Computed properties of Co6Ag2FeNi (Amm2)

This crystal was built from Co3PdNi (Cmcm; itself made from Co by substitution) by replacing 50% of the Ni by Fe in an ordered pattern, then replacing Pd by Ag.

Structure relaxed by PBEsol in a DFT program. Relaxed separately: the machine-learned potential PET-OMat-S and r2SCAN.

Computing times, on virtual CPUs of a shared AMD EPYC server
Method | k-points | One run
PBEsol | 12×8×12 | 2.5 min on 8 CPUs
r2SCAN | 12×8×12 | 1.9 min on 8 CPUs
PET-OMat-S | n/a | under 1 s on 1 CPU
One run is the wall time to compute the 10-atom cell from scratch, at fixed geometry with those k-points, plus any analysis of its bands, orbitals and charges, which differs between methods.

The density of states is a broadened average over interpolated bands, and can be 20% or more from the value at the Fermi level itself. Bulk Co6Ag2FeNi was computed with parallel spins. At its relaxed geometry under PBEsol, the lower of two antiparallel starts ends within 15 meV per magnetic atom, so the true order is left open.

Property | PBEsol | PET-OMat-S | r2SCAN
Formation energy (eV/atom) | 0.167 | 0.149 | 0.142
Spin moment per atom (μB) | 1.30 | n/a | 1.48
Volume per atom (Å³) | 11.99 | 12.58 | 12.60
Bulk modulus (GPa) | n/a | 96 | n/a
Density of states at E_F (states/eV per atom) | 0.90 | n/a | 0.75

It has no band gap in PBEsol, and the states at the Fermi level are mainly Co d. The force field EAM disagrees on the bulk modulus, giving 150 GPa.

At 0 K, PET-OMat-S finds no imaginary vibration in a supercell of 80 atoms. In PBEsol it is unstable against its elements.

The crystal is orthorhombic (Amm2). Its primitive cell in extended XYZ format, in Å:
10
Lattice="2.5701 0 0 0 0 3.9912 1.2851 -11.6873 0" pbc="T T T"
Co 1.285 -8.893 2.993
Co 2.57 -2.769 0.998
Co 2.57 -1.374 2.993
Co 1.285 -0.728 0.998
Co 2.57 -10.949 2.993
Co 1.285 -10.356 0.998
Fe 2.57 -8.285 0.998
Ni 1.285 -3.437 2.993
Ag 2.57 -6.526 2.993
Ag 1.285 -5.12 0.998